Monoclinic InAl5P2Sb4 from first principles

The starting structure is that of AlSb (F-43m), with 1/3 of the Sb replaced by P and 1/6 of the Al replaced by In in one ordered arrangement.

r2SCAN: meta-GGA DFT (VASP), gave the structure
G0W0@PBEsol: many-body GW (VASP), at the r2SCAN geometry
PBEsol: plane-wave DFT (VASP), relaxed for itself

Computing times, on virtual CPUs of a shared Intel Xeon server
Method | k-points | One run
r2SCAN (VASP) | 6×3×6 | not given
r2SCAN (GPAW) | 6×3×6 | 18 min on 8 CPUs
PBEsol (VASP) | 6×3×6 | not given
mBJ (VASP) | 6×3×6 | not given
r2SCAN-L (VASP) | 6×3×6 | not given
HSE06 (VASP) | 3×2×3 | not given
HSEsol (VASP) | 3×2×3 | not given
G0W0@PBEsol (VASP) | 4×2×4 | not given
evGW@r2SCAN (VASP) | 3×2×3 | not given
One run is the wall time to compute the 12-atom cell from scratch, at fixed geometry with those k-points, plus any analysis of its bands, orbitals and charges, which differs between methods.

The G0W0@PBEsol gap is rough, as its basis and k-mesh aren't fully converged. Spin-orbit coupling is left out of the properties listed below, though the crystal holds Sb. The formation energy's elemental references include orthorhombic P.

Property | r2SCAN | G0W0@PBEsol | PBEsol
Band gap (eV) | 0.72 | 0.92 | 0.31
Formation energy (eV/atom) | −0.316 | n/a | −0.169
Volume per atom (Å³) | 27.11 | n/a | 26.90
Harmonic-mean electron mass (m_e) | 0.166 | n/a | 0.121

In r2SCAN the gap is direct; the valence edge is mainly Sb p; the conduction edge is mainly Al s and P s. evGW@r2SCAN tends to overestimate gaps. The self-consistent evGW@r2SCAN in the program VASP gives a band gap of 1.17 eV.

At 0 K, the machine-learned potential PET-MAD-S 1.6 finds no imaginary vibration in a supercell of 24 atoms.

Monoclinic, Cm (No. 8), with a = 18.525 Å, b = 4.241 Å, c = 8.519 Å, β = 103.6°
Al 2a (0.9920, 0, 0.016), 2a (0.3467, 0, 0.172), 2a (0.3357, 0, 0.671), 2a (0.0042, 0, 0.489), 2a (0.6572, 0, 0.810)
P 2a (0.9203, 0, 0.216), 2a (0.5764, 0, 0.540)
In 2a (0.6628, 0, 0.344)
Sb 2a (0.5762, 0, 0.032), 2a (0.2593, 0, 0.376), 2a (0.9208, 0, 0.708), 2a (0.2484, 0, 0.876)